Relaxed structures: Ta3Mo2VC6

Biaxial strain was applied to Ta3Mo2VC6 in the (100) plane. Positive strain is tensile. Indices refer to the conventional cell of the ordered crystal (Pm). The atoms and the rest of the lattice relaxed, so that the only stress is the imposed one.

Ta3Mo2VC6 (Pm), -1.5% biaxial strain in the (100) plane, relaxed in PBE (GPAW):
{"group": "Pm", "cell": {"a": 5.482, "b": 3.061, "c": 7.472, "beta": 90.27}, "sites": [["C", "1a", 0.3303, 0, 0.1651], ["C", "1a", 0.6748, 0, 0.8265], ["C", "1a", 0.9939, 0, 0.5109], ["C", "1b", 0.1638, 0.5, 0.8265], ["C", "1b", 0.5027, 0.5, 0.5045], ["C", "1b", 0.8374, 0.5, 0.1665], ["Mo", "1a", 0.3495, 0, 0.6805], ["Mo", "1b", 0.5026, 0.5, 0.997], ["Ta", "1a", 0.6635, 0, 0.3311], ["Ta", "1a", 0.998, 0, 0.9918], ["Ta", "1b", 0.1675, 0.5, 0.3447], ["V", "1b", 0.8158, 0.5, 0.6549]]}

Ta3Mo2VC6 (Pm), -3% biaxial strain in the (100) plane, relaxed in PBE (GPAW):
{"group": "Pm", "cell": {"a": 5.556, "b": 3.014, "c": 7.359, "beta": 90.7}, "sites": [["C", "1a", 0.3291, 0, 0.1653], ["C", "1a", 0.6759, 0, 0.8265], ["C", "1a", 0.9934, 0, 0.5116], ["C", "1b", 0.1633, 0.5, 0.8251], ["C", "1b", 0.5024, 0.5, 0.5052], ["C", "1b", 0.838, 0.5, 0.1661], ["Mo", "1a", 0.3521, 0, 0.6834], ["Mo", "1b", 0.5009, 0.5, 0.9971], ["Ta", "1a", 0.6631, 0, 0.3305], ["Ta", "1a", 0.9972, 0, 0.9903], ["Ta", "1b", 0.1681, 0.5, 0.3463], ["V", "1b", 0.8166, 0.5, 0.6527]]}

Ta3Mo2VC6 (Pm), -4.5% biaxial strain in the (100) plane, relaxed in PBE (GPAW):
{"group": "Pm", "cell": {"a": 5.637, "b": 2.968, "c": 7.245, "beta": 91.1}, "sites": [["C", "1a", 0.3278, 0, 0.1656], ["C", "1a", 0.6767, 0, 0.8267], ["C", "1a", 0.9926, 0, 0.5126], ["C", "1b", 0.163, 0.5, 0.8234], ["C", "1b", 0.502, 0.5, 0.5056], ["C", "1b", 0.8388, 0.5, 0.1655], ["Mo", "1a", 0.3551, 0, 0.6858], ["Mo", "1b", 0.4996, 0.5, 0.9974], ["Ta", "1a", 0.663, 0, 0.3299], ["Ta", "1a", 0.9967, 0, 0.9883], ["Ta", "1b", 0.1685, 0.5, 0.3481], ["V", "1b", 0.8163, 0.5, 0.651]]}

Ta3Mo2VC6 (Pm), -4.5% biaxial strain in the (100) plane, other dimensions held, relaxed in PBE (GPAW):
{"group": "Pm", "cell": {"a": 5.416, "b": 2.968, "c": 7.245, "beta": 90.15}, "sites": [["C", "1a", 0.3303, 0, 0.8355], ["C", "1a", 0.6768, 0, 0.1735], ["C", "1a", 0.9933, 0, 0.4864], ["C", "1b", 0.1615, 0.5, 0.1767], ["C", "1b", 0.5022, 0.5, 0.4948], ["C", "1b", 0.8376, 0.5, 0.8338], ["Mo", "1a", 0.3505, 0, 0.3207], ["Mo", "1b", 0.5016, 0.5, 0.004], ["Ta", "1a", 0.6635, 0, 0.668], ["Ta", "1a", 0.9996, 0, 0.0082], ["Ta", "1b", 0.1674, 0.5, 0.6552], ["V", "1b", 0.8158, 0.5, 0.343]]}
